Monoclinic Li2PbCl4 from first principles

Li2PbCl4 was built from Li2SnI4 (C2/m) by replacing Sn by Pb, then replacing I by Cl.

How was it computed?
We optimised the atoms and lattice with plane-wave r2SCAN in our DFT code, keeping the symmetry. We then ran the hybrid HSE06 (our DFT code) and the hybrid DD-RSH-CAM+SOC (our DFT code) on the result. For comparison we relaxed it with PBEsol (our DFT code).

Computing times, on virtual CPUs of a shared AMD EPYC server
Method | k-points | One run
r2SCAN (our DFT code) | 7×7×5 | 71 s on 1 CPU
PBEsol (our DFT code) | 7×7×5 | 39 s on 1 CPU
LAK (VASP) | 7×7×5 | not given
HSE06 (our DFT code) | 4×4×3 | 49 s on 1 CPU
DD-RSH-CAM+SOC (our DFT code) | 4×4×3 | 5.6 min on 2 CPUs
One run is the wall time to compute the 7-atom cell from scratch, at fixed geometry with those k-points, plus any analysis of its bands, orbitals and charges, which differs between methods. One run of DD-RSH-CAM+SOC (our DFT code) leaves out the run for its permittivity.

DD-RSH-CAM is a range-separated dielectric-dependent hybrid on PBE, with full exact exchange at short range and a share 1/ε∞ at long range. Its range is here the published mean, and isn't fitted. By the cell's electronic permittivity in r2SCAN, 1/ε∞ is 33.1%.

Where are the atoms?
Monoclinic, C2/m (No. 12), with a = 13.220 Å, b = 4.259 Å, c = 6.665 Å, β = 104.0°
Li 4i (0.3212, 0, 0.411)
Pb 2a (0, 0, 0)
Cl 4i (0.1386, 0, 0.416), 4i (0.3745, 0, 0.104)

Li has 4 Cl at 2.32 to 2.42 Å; Pb has 6 Cl at 2.88 to 2.93 Å.

What does the calculation predict?
Property | Method and value
Band gap (eV) | r2SCAN gives 4.03, HSE06 gives 4.57, PBEsol gives 3.45, DD-RSH-CAM+SOC gives 5.48
Formation energy (eV/atom) | r2SCAN gives −1.746, PBEsol gives −1.553
Volume per atom (Å³) | r2SCAN gives 26.01, PBEsol gives 25.50
Mean static permittivity | r2SCAN gives 9.4, PBEsol gives 9.4
Bulk modulus (GPa) | PBEsol gives 11
Harmonic-mean electron mass (m_e) | r2SCAN gives 0.620, PBEsol gives 0.578
Harmonic-mean hole mass (m_e) | r2SCAN gives 1.47, PBEsol gives 1.41
Long-wavelength refractive index | r2SCAN gives 1.74, PBEsol gives 1.80
Shear modulus (GPa) | PBEsol gives 6
Debye temperature from elasticity (K) | PBEsol gives 149

In r2SCAN the gap is indirect; the valence edge is mainly Cl p; the conduction edge is mainly Pb p.

What is known of its stability?
At 0 K, r2SCAN finds no imaginary vibration at the zone centre.